Relaxed structures: CoNi2Si6

Biaxial strain was applied to CoNi2Si6 in the (001) plane. Positive strain is tensile. Indices refer to the conventional cell of the ordered crystal (Immm). On the cubic axes of the simpler crystal in which Co and Ni aren't told apart, (001) is of the type {110}. The atoms and the rest of the lattice relaxed, so that the only stress is the imposed one.

CoNi2Si6 (Immm), -0.75% biaxial strain in the (001) plane, relaxed in PBEsol (VASP):
{"group": "Immm", "cell": {"a": 3.755, "b": 5.292, "c": 11.412}, "sites": [["Co", "2a", 0, 0, 0], ["Ni", "4i", 0, 0, 0.3326], ["Si", "4h", 0, 0.2509, 0.5], ["Si", "8l", 0, 0.2472, 0.165]]}

CoNi2Si6 (Immm), +1.5% biaxial strain in the (001) plane, other dimensions held, relaxed in PBEsol (VASP):
{"group": "Immm", "cell": {"a": 3.84, "b": 5.412, "c": 11.35}, "sites": [["Co", "2a", 0, 0, 0], ["Ni", "4i", 0, 0, 0.3329], ["Si", "4h", 0, 0.2546, 0.5], ["Si", "8l", 0, 0.2499, 0.165]]}
